Relaxed structures: MgCuBi

In MgCuBi, one Bi atom in 8 was replaced by Ge, Sn or Te. All runs used one cell of 24 atoms, in which the atoms and the lattice relaxed.

Ge substituting for Bi in MgCuBi (F-43m), 1 in 8, relaxed in PBEsol (VASP):
{"group": "F-43m", "cell": {"a": 12.548}, "sites": [["Bi", "4c", 0.25, 0.25, 0.25], ["Bi", "24f", 0, 0, 0.251], ["Cu", "16e", 0.1255, 0.1255, 0.1255], ["Cu", "16e", 0.1317, 0.1317, 0.6317], ["Ge", "4d", 0.25, 0.25, 0.75], ["Mg", "4a", 0, 0, 0], ["Mg", "4b", 0, 0, 0.5], ["Mg", "24g", 0.0066, 0.25, 0.75]]}

Sn substituting for Bi in MgCuBi (F-43m), 1 in 8, relaxed in PBEsol (VASP):
{"group": "F-43m", "cell": {"a": 12.619}, "sites": [["Bi", "4c", 0.25, 0.25, 0.25], ["Bi", "24f", 0, 0, 0.2508], ["Cu", "16e", 0.1254, 0.1254, 0.1254], ["Cu", "16e", 0.128, 0.128, 0.628], ["Mg", "4a", 0, 0, 0], ["Mg", "4b", 0, 0, 0.5], ["Mg", "24g", 0.0039, 0.25, 0.75], ["Sn", "4d", 0.25, 0.25, 0.75]]}

Te substituting for Bi in MgCuBi (F-43m), 1 in 8, relaxed in PBEsol (VASP):
{"group": "F-43m", "cell": {"a": 12.677}, "sites": [["Bi", "4c", 0.25, 0.25, 0.25], ["Bi", "24f", 0, 0, 0.2496], ["Cu", "16e", 0.1247, 0.1247, 0.1247], ["Cu", "16e", 0.1258, 0.1258, 0.6258], ["Mg", "4a", 0, 0, 0], ["Mg", "4b", 0, 0, 0.5], ["Mg", "24g", 0.0036, 0.25, 0.25], ["Te", "4d", 0.25, 0.25, 0.75]]}
